Relaxed structures: Mg3TiRh4

Films of Mg3TiRh4 with (11-20) faces were cut to different thicknesses. Each has the bulk's composition, and bare surfaces. Indices refer to the conventional cell of the ordered crystal (R-3m). On the cubic axes of the simpler crystal in which Mg and Ti aren't told apart, (11-20) is of the type {110}. The in-plane lattice was held at the bulk's, and all atoms relaxed.

The (11-20) surface of Mg3TiRh4 (R-3m), 4.3 Å film, relaxed in r2SCAN:
16
Lattice="7.519 0.0002 0 -2.5344 7.1234 0 0 0 15.1748" pbc="T T F"
Mg 1.228 1.692 6.155
Mg -1.267 3.562 6.213
Mg 3.757 5.431 6.155
Rh 3.746 2.574 6.565
Rh 1.239 4.549 6.565
Ti 3.759 0 6.808
Rh 6.152 0.889 6.841
Rh -1.167 6.234 6.841
Rh 0.1 2.672 8.334
Rh 4.884 4.451 8.334
Ti 2.492 3.562 8.367
Rh 2.506 0.987 8.61
Rh 2.479 6.136 8.61
Mg 0 0 8.962
Mg 5.024 1.87 9.02
Mg -0.039 5.254 9.02

The (11-20) surface of Mg3TiRh4 (R-3m), 4.3 Å film, relaxed in PBEsol:
16
Lattice="7.4916 0 0 -2.5254 7.0978 0 0 0 15.1748" pbc="T T F"
Mg 1.242 1.689 6.124
Mg -1.263 3.549 6.145
Mg 3.725 5.408 6.124
Rh 3.759 2.549 6.579
Rh 1.207 4.549 6.579
Ti 3.746 0 6.819
Rh 6.146 0.886 6.886
Rh -1.18 6.211 6.886
Rh 0.083 2.662 8.288
Rh 4.884 4.435 8.288
Ti 2.483 3.549 8.355
Rh 2.469 1 8.596
Rh 2.497 6.098 8.596
Mg 0 0 9.03
Mg 4.987 1.86 9.051
Mg -0.021 5.238 9.051

The (11-20) surface of Mg3TiRh4 (R-3m), 6.5 Å film, relaxed in r2SCAN:
24
Lattice="7.519 0.0002 0 -2.5344 7.1234 0 0 0 17.3496" pbc="T T F"
Mg 1.174 1.781 6.302
Mg 3.811 5.342 6.302
Mg -1.267 3.562 6.463
Rh 6.105 0.821 6.571
Rh 3.663 2.605 6.625
Rh 1.321 4.519 6.625
Rh -1.121 6.302 6.571
Ti 3.759 0 6.671
Mg 0 0 8.675
Rh 2.506 0.898 8.675
Mg 5.065 1.855 8.675
Rh 0.083 2.648 8.675
Ti 2.492 3.562 8.675
Rh 4.902 4.476 8.675
Mg -0.08 5.268 8.675
Rh 2.479 6.226 8.675
Ti 3.759 0 10.678
Rh 3.663 2.605 10.725
Rh 1.321 4.519 10.725
Rh 6.105 0.821 10.778
Rh -1.121 6.302 10.778
Mg -1.267 3.562 10.887
Mg 1.174 1.781 11.048
Mg 3.811 5.342 11.048

The (11-20) surface of Mg3TiRh4 (R-3m), 6.5 Å film, relaxed in PBEsol:
24
Lattice="7.4916 0 0 -2.5254 7.0978 0 0 0 17.3496" pbc="T T F"
Mg 1.167 1.776 6.283
Mg 3.799 5.322 6.283
Mg -1.263 3.549 6.452
Rh 6.085 0.819 6.585
Rh 3.649 2.598 6.64
Rh 1.318 4.5 6.64
Rh -1.118 6.279 6.585
Ti 3.746 0 6.684
Mg 0 0 8.675
Rh 2.496 0.898 8.675
Mg 5.05 1.85 8.675
Rh 0.093 2.637 8.675
Ti 2.483 3.549 8.675
Rh 4.874 4.461 8.675
Mg -0.084 5.247 8.675
Rh 2.47 6.199 8.675
Ti 3.746 0 10.666
Rh 3.649 2.598 10.71
Rh 1.318 4.5 10.71
Rh 6.085 0.819 10.765
Rh -1.118 6.279 10.765
Mg -1.263 3.549 10.898
Mg 1.167 1.776 11.067
Mg 3.799 5.322 11.067

The (11-20) surface of Mg3TiRh4 (R-3m), 8.7 Å film, relaxed in r2SCAN:
32
Lattice="7.519 0.0002 0 -2.5344 7.1234 0 0 0 19.5244" pbc="T T F"
Mg 1.192 1.777 6.287
Mg 3.793 5.346 6.287
Mg -1.267 3.562 6.407
Rh 6.11 0.825 6.576
Rh 3.683 2.6 6.625
Rh 1.302 4.524 6.625
Rh -1.125 6.298 6.576
Ti 3.759 0 6.685
Rh 0.071 2.678 8.599
Ti 2.492 3.562 8.623
Rh 4.914 4.446 8.599
Mg 0 0 8.688
Rh 2.534 0.9 8.681
Mg 5.071 1.811 8.726
Mg -0.086 5.313 8.726
Rh 2.451 6.224 8.681
Mg 1.181 1.751 10.798
Rh 3.718 2.662 10.843
Mg -1.267 3.562 10.836
Rh 1.266 4.461 10.843
Mg 3.803 5.373 10.798
Ti 3.759 0 10.901
Rh 6.181 0.884 10.925
Rh -1.196 6.24 10.925
Ti 2.492 3.562 12.839
Rh 2.569 0.962 12.899
Rh 0.142 2.737 12.948
Rh 4.842 4.387 12.948
Rh 2.415 6.162 12.899
Mg 0 0 13.118
Mg 5.06 1.784 13.237
Mg -0.075 5.339 13.237

The (11-20) surface of Mg3TiRh4 (R-3m), 8.7 Å film, relaxed in PBEsol:
32
Lattice="7.4916 0 0 -2.5254 7.0978 0 0 0 19.5244" pbc="T T F"
Mg 1.19 1.771 6.267
Mg 3.777 5.327 6.267
Mg -1.263 3.549 6.385
Rh 6.09 0.825 6.6
Rh 3.672 2.589 6.647
Rh 1.294 4.509 6.647
Rh -1.124 6.273 6.6
Ti 3.746 0 6.693
Rh 0.078 2.67 8.584
Ti 2.483 3.549 8.638
Rh 4.889 4.428 8.584
Mg 0 0 8.706
Rh 2.526 0.899 8.681
Mg 5.056 1.802 8.739
Mg -0.09 5.296 8.739
Rh 2.44 6.199 8.681
Mg 1.173 1.747 10.785
Rh 3.703 2.65 10.843
Mg -1.263 3.549 10.819
Rh 1.263 4.448 10.843
Mg 3.794 5.351 10.785
Ti 3.746 0 10.886
Rh 6.151 0.879 10.941
Rh -1.185 6.219 10.941
Ti 2.483 3.549 12.832
Rh 2.557 0.96 12.877
Rh 0.139 2.724 12.925
Rh 4.828 4.374 12.925
Rh 2.41 6.138 12.877
Mg 0 0 13.139
Mg 5.039 1.778 13.258
Mg -0.073 5.32 13.258

The (11-20) surface of Mg3TiRh4 (R-3m), 10.9 Å film, relaxed in r2SCAN:
40
Lattice="7.519 0.0002 0 -2.5344 7.1234 0 0 0 21.6992" pbc="T T F"
Mg 1.183 1.771 6.285
Mg 3.801 5.353 6.285
Mg -1.267 3.562 6.421
Rh 6.099 0.833 6.57
Rh 3.674 2.608 6.621
Rh 1.31 4.516 6.621
Rh -1.114 6.291 6.57
Ti 3.759 0 6.707
Rh 0.068 2.671 8.611
Ti 2.492 3.562 8.614
Rh 4.917 4.453 8.611
Mg 0 0 8.65
Rh 2.522 0.903 8.689
Mg 5.055 1.828 8.721
Mg -0.07 5.295 8.721
Rh 2.462 6.22 8.689
Ti 3.759 0 10.85
Rh 6.196 0.845 10.85
Mg 1.173 1.795 10.85
Rh 3.686 2.651 10.85
Mg -1.267 3.562 10.85
Rh 1.299 4.472 10.85
Mg 3.812 5.328 10.85
Rh -1.212 6.278 10.85
Mg 0 0 13.049
Rh 2.522 0.903 13.01
Mg 5.055 1.828 12.978
Mg -0.07 5.295 12.978
Rh 2.462 6.22 13.01
Rh 0.068 2.671 13.088
Ti 2.492 3.562 13.086
Rh 4.917 4.453 13.088
Ti 3.759 0 14.992
Rh 6.099 0.833 15.13
Rh 3.674 2.608 15.079
Rh 1.31 4.516 15.079
Rh -1.114 6.291 15.13
Mg -1.267 3.562 15.278
Mg 1.183 1.771 15.414
Mg 3.801 5.353 15.414

The (11-20) surface of Mg3TiRh4 (R-3m), 10.9 Å film, relaxed in PBEsol:
40
Lattice="7.4916 0 0 -2.5254 7.0978 0 0 0 21.6992" pbc="T T F"
Mg 1.179 1.762 6.273
Mg 3.787 5.336 6.273
Mg -1.263 3.549 6.407
Rh 6.074 0.835 6.594
Rh 3.66 2.6 6.646
Rh 1.306 4.498 6.646
Rh -1.108 6.263 6.594
Ti 3.746 0 6.721
Rh 0.072 2.661 8.606
Ti 2.483 3.549 8.63
Rh 4.894 4.437 8.606
Mg 0 0 8.66
Rh 2.513 0.902 8.696
Mg 5.036 1.822 8.735
Mg -0.07 5.276 8.735
Rh 2.454 6.196 8.696
Ti 3.746 0 10.85
Rh 6.169 0.836 10.85
Mg 1.163 1.792 10.85
Rh 3.668 2.64 10.85
Mg -1.263 3.549 10.85
Rh 1.299 4.458 10.85
Mg 3.804 5.306 10.85
Rh -1.203 6.261 10.85
Mg 0 0 13.039
Rh 2.513 0.902 13.004
Mg 5.036 1.822 12.964
Mg -0.07 5.276 12.964
Rh 2.454 6.196 13.004
Rh 0.072 2.661 13.093
Ti 2.483 3.549 13.07
Rh 4.894 4.437 13.093
Ti 3.746 0 14.979
Rh 6.074 0.835 15.105
Rh 3.66 2.6 15.053
Rh 1.306 4.498 15.053
Rh -1.108 6.263 15.105
Mg -1.263 3.549 15.292
Mg 1.179 1.762 15.426
Mg 3.787 5.336 15.426
